Relaxed structures: Ba2SrCdGe4Si

One point defect at a time was put into Ba2SrCdGe4Si: Ge vacancy (next to 1 Cd and 2 Ge); Sr-on-Ba antisite (13-fold site). The perfect cell has 27 atoms. Its lattice was held, and the atoms relaxed.

Ba2SrCdGe4Si (Cm), relaxed in PBEsol (VASP):
{"group": "Cm", "cell": {"a": 12.464, "b": 4.364, "c": 9.046, "beta": 108.72}, "sites": [["Ba", "2a", 0.0179, 0, 0.0202], ["Ba", "2a", 0.097, 0.5, 0.6845], ["Cd", "2a", 0.1937, 0.5, 0.3304], ["Ge", "2a", 0.1033, 0, 0.4084], ["Ge", "2a", 0.2329, 0.5, 0.0455], ["Ge", "2a", 0.2998, 0, 0.9353], ["Ge", "2a", 0.3808, 0.5, 0.6162], ["Si", "2a", 0.2848, 0, 0.6451], ["Sr", "2a", 0.3898, 0, 0.3145]]}

A neutral Ge vacancy (next to 1 Cd and 2 Ge) in Ba2SrCdGe4Si (Cm), 27-atom cell, relaxed in PBEsol (VASP):
26
Lattice="6.2318 -6.5455 0.0471 -6.2318 -6.5455 -0.0471 2.9678 0 -8.5454" pbc="T T T"
Ge -0.771 -8.777 -8.045
Ge 5.169 -6.546 -8.002
Ge -0.771 -4.314 -8.045
Ba 0.707 -6.546 -6.064
Ba 0.79 -10.935 -5.855
Ba 0.79 -2.157 -5.855
Si -1.708 -8.787 -5.7
Si -1.708 -4.304 -5.7
Si 4.581 -6.546 -5.503
Ge -2.915 -6.546 -5.232
Ge 3.238 -8.681 -5.132
Ge 3.238 -4.41 -5.132
Ge -0.146 -8.757 -3.555
Ge -0.146 -4.334 -3.555
Ge 6.274 -6.546 -3.388
Cd -1.384 -6.546 -2.843
Cd 4.809 -8.651 -2.745
Sr 2.236 -6.546 -2.708
Cd 4.809 -4.44 -2.745
Sr 2.381 -10.861 -2.645
Sr 2.381 -2.23 -2.645
Ge 3.409 -8.623 -0.351
Ge 3.409 -4.468 -0.351
Ba -0.136 -8.825 -0.126
Ba -0.136 -4.266 -0.126
Ba 6.209 -6.546 -0.026

A neutral Sr-on-Ba antisite (13-fold site) in Ba2SrCdGe4Si (Cm), 27-atom cell, relaxed in PBEsol (VASP):
27
Lattice="6.2318 -6.5455 0.0471 -6.2318 -6.5455 -0.0471 2.9678 0 -8.5454" pbc="T T T"
Ge -0.948 -8.723 -8.015
Ge 5.285 -6.546 -7.981
Ge -0.948 -4.368 -8.015
Ba 0.824 -10.9 -5.857
Sr 0.695 -6.546 -5.865
Ba 0.824 -2.191 -5.857
Si -1.66 -8.73 -5.548
Si 4.605 -6.546 -5.483
Si -1.66 -4.361 -5.548
Ge -2.93 -6.546 -5.296
Ge 3.278 -8.681 -5.249
Ge 3.278 -4.41 -5.249
Ge -0.065 -8.705 -3.535
Ge -0.065 -4.386 -3.535
Ge 6.168 -6.546 -3.445
Cd 4.811 -8.739 -2.81
Cd -1.437 -6.546 -2.834
Cd 4.811 -4.352 -2.81
Sr 2.31 -10.911 -2.665
Sr 2.327 -6.546 -2.702
Sr 2.31 -2.18 -2.665
Ge 3.478 -8.732 -0.369
Ge -2.715 -6.546 -0.356
Ge 3.478 -4.359 -0.369
Ba -0.144 -8.72 -0.159
Ba -0.144 -4.371 -0.159
Ba 6.079 -6.546 -0.119
